Crystal record: PtTeO4 (I-4)

PtTeO4 was derived from PtSO4 (I-4) by replacing S by Te.

How was it computed?
We optimised the atoms and lattice with plane-wave r2SCAN in VASP, keeping the symmetry. We then ran the hybrid HSE06 (VASP) on the result.

Computing times, on virtual CPUs of a shared Intel Xeon server
Method | k-points | One run
r2SCAN (VASP) | 8×8×8 | not given
mBJ (VASP) | 8×8×8 | not given
TASK (GPAW) | 8×8×8 | 2.4 min on 4 CPUs
B1WC (VASP) | 4×4×4 | not given
HSE06 (VASP) | 4×4×4 | not given
One run is the wall time to compute the 6-atom cell from scratch, at fixed geometry with those k-points, plus any analysis of its bands, orbitals and charges, which differs between methods.

Spin-orbit coupling is left out of the gap, though the crystal holds Pt and Te. A mobility here is the drift mobility that phonons alone allow, with no impurities, defects or alloy disorder; a Hall mobility can be 0.6 to 2 times that. It is from the Boltzmann equation at the r2SCAN geometry, with bands fitted to a separate HSE06 run and spin–orbit coupling added. The phonons and couplings are PBEsol's, as the program for them takes no meta-GGA. The phonons are adjusted to match the speeds of sound and zone-centre vibrations of r2SCAN (VASP), and PBEsol's permittivity is lowered by a rule tuned to measured ones. In tests with r2SCAN the mobility was 0.7 to 1.2 times the highest measured one for the purest crystals (Si, Ge, GaAs and InP). Across 33 crystals this ratio was typically 1.3, as it was with PBEsol, and between 0.8 and 5 in four cases out of five. A change of under about 10% can be numerical.

Where are the atoms?
The crystal is tetragonal (I-4). Its primitive cell in fractional coordinates:
a, b, c = 5.037, 5.037, 5.037 Å; α, β, γ = 100.62°, 100.62°, 129.15°
O 0.1144 0.3069 0.393
O 0.2786 0.8856 0.1924
O 0.9138 0.7214 0.607
O 0.6931 0.0862 0.8076
Te 0.75 0.25 0.5
Pt 0 0 0

What does the calculation predict?
Property | r2SCAN | HSE06
Band gap (eV) | 0.56 | 1.57
Formation energy (eV/atom) | −0.587 | n/a
Volume per atom (Å³) | 14.92 | n/a
Electron mobility at 300 K (mean over directions), in cm²/(V s) | 62.3 | n/a

In r2SCAN the valence edge is mainly Pt d and O p; the conduction edge is mainly O p and Pt d. In VASP, PBEsol gives a formation energy of −0.547 eV/atom (while in Quantum ESPRESSO it gives −0.465 eV/atom). PBEsol in the program Quantum ESPRESSO disagrees on the band gap, giving 0.00 eV. The machine-learned potential MACE-MPA-0 disagrees on the volume per atom, giving 16.31 Å³.

What is known of its stability?
At 0 K, r2SCAN finds no imaginary vibration at the zone centre.